Relaxed structures: GaAlAsSb

In GaAlAsSb, every Al atom was replaced by B or In. Each began in the structure of GaAlAsSb, and the atoms and the lattice relaxed within its symmetry.

GaBAsSb (P3m1), unstable to distortion according to a learned potential, relaxed in PBE (VASP):
{"group": "P3m1", "cell": {"a": 3.353, "c": 8.341}, "sites": [["As", "1c", "2/3", "1/3", 0.4096], ["B", "1a", 0, 0, 0.4852], ["Ga", "1c", "2/3", "1/3", 0.0828], ["Sb", "1a", 0, 0, 0.7704]]}
